Computed properties of Sn2TaSe6 (R-3)

Sn2TaSe6 was built from Hf2TaSe6 (R-3; itself made from HfSe2 by substitution) by replacing Hf by Sn.

How was it computed?
We optimised the atoms and lattice with plane-wave r2SCAN+D3(BJ) in VASP, keeping the symmetry. We then ran the hybrid HSE06+D3(BJ) (VASP) and revTPSS (VASP) on the result. For comparison we relaxed it with rev-vdW-DF2 (VASP).

Computing times, on virtual CPUs of a shared Intel Xeon server
Method | k-points | One run
r2SCAN+D3(BJ) (VASP) | 6×6×6 | not given
r2SCAN+D3(BJ) (GPAW) | 6×6×6 | 3.6 min on 8 CPUs
rev-vdW-DF2 (VASP) | 6×6×6 | not given
revTPSS (VASP) | 6×6×6 | not given
SCAN+rVV10 (VASP) | 6×6×6 | not given
HSE06+D3(BJ) (VASP) | 6×6×6 | not given
One run is the wall time to compute the 9-atom cell from scratch, at fixed geometry with those k-points, plus any analysis of its bands, orbitals and charges, which differs between methods. HSE06+D3(BJ) (VASP) takes its exact exchange from every second k-point along each axis.

HSE06+D3(BJ) tends to make a metal's bands too wide and its moments too large, so a GGA is often nearer to measurement. The density of states is a broadened average over interpolated bands, and can be 20% or more from the value at the Fermi level itself.

Where are the atoms?
The crystal is trigonal (R-3). Its primitive cell in POSCAR format:
Sn2TaSe6
1.0
3.3064 -1.909 -6.1457
-3.3064 -1.909 -6.1457
0 3.8179 -6.1457
Se Sn Ta
6 2 1
Direct
0.2325 0.9161 0.6009
0.7675 0.0839 0.3991
0.9161 0.6009 0.2325
0.3991 0.7675 0.0839
0.6009 0.2325 0.9161
0.0839 0.3991 0.7675
0.6668 0.6668 0.6668
0.3332 0.3332 0.3332
0 0 0

What does the calculation predict?
Property | r2SCAN+D3(BJ) | HSE06+D3(BJ) | rev-vdW-DF2 | revTPSS
Formation energy (eV/atom) | −0.567 | n/a | −0.467 | n/a
Volume per atom (Å³) | 25.86 | n/a | 25.63 | n/a
Density of states within 0.4 eV of E_F (states/eV per atom) | 0.25 | 0.18 | 0.42 | 0.32

It has no band gap in r2SCAN+D3(BJ), and the states at the Fermi level are mainly Ta d, Se p and Sn s. It has none in HSE06+D3(BJ) either.